Relaxed structures: ScTe

The amount of Y in ScTe was varied, by putting it in place of one Sc atom in cells of 32 and 8 atoms. In each cell the atoms and the lattice relaxed.

Y substituting for Sc in ScTe (P63/mmc), 6.25% Y, relaxed in r2SCAN (VASP):
{"group": "P3m1", "cell": {"a": 8.297, "c": 13.83}, "sites": [["Sc", "1a", 0, 0, 0.6179], ["Sc", "1c", "2/3", "1/3", 0.1258], ["Sc", "1c", "2/3", "1/3", 0.3803], ["Sc", "3d", 0.0014, 0.5007, 0.8794], ["Sc", "3d", 0.1667, 0.3333, 0.3803], ["Sc", "3d", 0.1668, 0.3336, 0.1203], ["Sc", "3d", 0.5011, 0.0022, 0.6177], ["Te", "1a", 0, 0, 0.2502], ["Te", "1b", "1/3", "2/3", 0.0003], ["Te", "1b", "1/3", "2/3", 0.4996], ["Te", "1c", "2/3", "1/3", 0.7495], ["Te", "3d", 0.0019, 0.5009, 0.2512], ["Te", "3d", 0.1693, 0.3385, 0.7466], ["Te", "3d", 0.333, 0.1665, 0.499], ["Te", "3d", 0.3424, 0.1712, 0.0039], ["Y", "1a", 0, 0, 0.8816]]}

Y substituting for Sc in ScTe (P63/mmc), 6.25% Y, relaxed in PBEsol (Quantum ESPRESSO):
{"group": "P3m1", "cell": {"a": 8.144, "c": 13.685}, "sites": [["Sc", "1a", 0, 0, 0.6171], ["Sc", "1c", "2/3", "1/3", 0.125], ["Sc", "1c", "2/3", "1/3", 0.3816], ["Sc", "3d", 0.0008, 0.5004, 0.8808], ["Sc", "3d", 0.1663, 0.3326, 0.3814], ["Sc", "3d", 0.167, 0.334, 0.119], ["Sc", "3d", 0.5015, 0.0029, 0.6164], ["Te", "1a", 0, 0, 0.2499], ["Te", "1b", "1/3", "2/3", 0], ["Te", "1b", "1/3", "2/3", 0.4995], ["Te", "1c", "2/3", "1/3", 0.7495], ["Te", "3d", 0.0021, 0.501, 0.2514], ["Te", "3d", 0.1697, 0.3393, 0.7463], ["Te", "3d", 0.3327, 0.1663, 0.4989], ["Te", "3d", 0.3427, 0.1714, 0.0042], ["Y", "1a", 0, 0, 0.8822]]}

Y substituting for Sc in ScTe (P63/mmc), 6.25% Y, relaxed in LDA (CP2K):
{"group": "P3m1", "cell": {"a": 8.096, "c": 13.525}, "sites": [["Sc", "1a", 0, 0, 0.6172], ["Sc", "1c", "2/3", "1/3", 0.1249], ["Sc", "1c", "2/3", "1/3", 0.3816], ["Sc", "3d", 0.0009, 0.5005, 0.8807], ["Sc", "3d", 0.1666, 0.3331, 0.3815], ["Sc", "3d", 0.167, 0.334, 0.1191], ["Sc", "3d", 0.5011, 0.0022, 0.6164], ["Te", "1a", 0, 0, 0.25], ["Te", "1b", "1/3", "2/3", 0], ["Te", "1b", "1/3", "2/3", 0.4994], ["Te", "1c", "2/3", "1/3", 0.7494], ["Te", "3d", 0.0019, 0.501, 0.2513], ["Te", "3d", 0.1697, 0.3393, 0.7464], ["Te", "3d", 0.3328, 0.1664, 0.499], ["Te", "3d", 0.3425, 0.1712, 0.0041], ["Y", "1a", 0, 0, 0.8823]]}

Y substituting for Sc in ScTe (P63/mmc), 25% Y, relaxed in r2SCAN (VASP):
8
Lattice="4.178 0 0 -2.089 3.6182 0 0 0 14.0063" pbc="T T T"
Te 0 0 0.163
Sc 2.089 1.206 1.765
Te 0 2.412 3.551
Sc 2.089 1.206 5.336
Te 0 0 6.954
Sc 0 2.412 8.563
Te 2.089 1.206 10.361
Y 0 2.412 12.33

Y substituting for Sc in ScTe (P63/mmc), 25% Y, relaxed in PBEsol (Quantum ESPRESSO):
8
Lattice="4.1013 0 0 -2.0507 3.5518 0 0 0 13.8689" pbc="T T T"
Te 0 0 0.169
Sc 2.051 1.184 1.74
Te 0 2.368 3.519
Sc 2.051 1.184 5.295
Te 0 0 6.884
Sc 0 2.368 8.469
Te 2.051 1.184 10.248
Y 0 2.368 12.217

Y substituting for Sc in ScTe (P63/mmc), 25% Y, relaxed in LDA (CP2K):
8
Lattice="4.0774 0 0 -2.0387 3.5311 0 0 0 13.7142" pbc="T T T"
Te 0 0 0.165
Sc 2.039 1.177 1.721
Te 0 2.354 3.48
Sc 2.039 1.177 5.238
Te 0 0 6.808
Sc 0 2.354 8.373
Te 2.039 1.177 10.134
Y 0 2.354 12.082
